PdTl6 (P4/mmm)

This crystal was derived from PdIn6 (P4/mmm) by replacing In by Tl.

Method
Structure relaxed by r2SCAN in our DFT code. Relaxed separately: the hybrid HSE06 (our DFT code), PBEsol (VASP) and the hybrid HSE12s+SOC (our DFT code).

Computing times, on virtual CPUs of a shared AMD EPYC server
Method | k-points | One run
r2SCAN (our DFT code) | 8×8×4 | 48 s on 1 CPU
r2SCAN (VASP) | 8×8×4 | not given
PBEsol (VASP) | 8×8×4 | not given
TPSS (VASP) | 8×8×4 | not given
HSE06 (our DFT code) | 7×7×3 | 48 s on 4 CPUs
HSE12s+SOC (our DFT code) | 7×7×3 | 2.2 min on 16 CPUs
One run is the wall time to compute the 7-atom cell from scratch, at fixed geometry with those k-points, plus any analysis of its bands, orbitals and charges, which differs between methods.

HSE06 tends to make a metal's bands too wide and its moments too large, so a GGA is often nearer to measurement. HSE12s+SOC tends to make a metal's bands too wide and its moments too large, so a GGA is often nearer to measurement. HSE12s is a refit of the screened hybrid HSE06, with more exact exchange of half the range. The density of states is a broadened average over interpolated bands, and can be 20% or more from the value at the Fermi level itself.

Structure
The crystal is tetragonal (P4/mmm). Its primitive cell in JSON:
{"lattice_angstrom": [[4.8006, 0.0, 0.0], [0.0, 4.8006, 0.0], [0.0, 0.0, 8.5007]], "species": ["Pd", "Tl", "Tl", "Tl", "Tl", "Tl", "Tl"], "fractional": [[0.0, 0.0, 0.0], [0.0, 0.0, 0.5], [0.5, 0.5, 0.5], [0.0, 0.5, 0.1923], [0.0, 0.5, 0.8077], [0.5, 0.0, 0.1923], [0.5, 0.0, 0.8077]]}

Stability
At 0 K, the machine-learned potential SevenNet-l3i5 finds it unstable, with imaginary vibration in a supercell of 56 atoms (down to 26i cm⁻¹).

Properties
Property | Method and value
Formation energy (eV/atom) | r2SCAN gives −0.031, HSE06 gives −0.070, PBEsol gives −0.013
Volume per atom (Å³) | r2SCAN gives 27.99, HSE06 gives 28.04, PBEsol gives 26.72, HSE12s+SOC gives 27.53
Density of states at E_F (states/eV per atom) | r2SCAN gives 0.53, HSE06 gives 0.40, PBEsol gives 0.54, HSE12s+SOC gives 0.38
Highest phonon at Γ (cm⁻¹) | HSE06 gives 109

It has no band gap in r2SCAN. It has none in HSE06 or HSE12s+SOC either. The machine-learned potential SevenNet-l3i5 disagrees on the highest TO phonon at Γ, giving 76 cm⁻¹.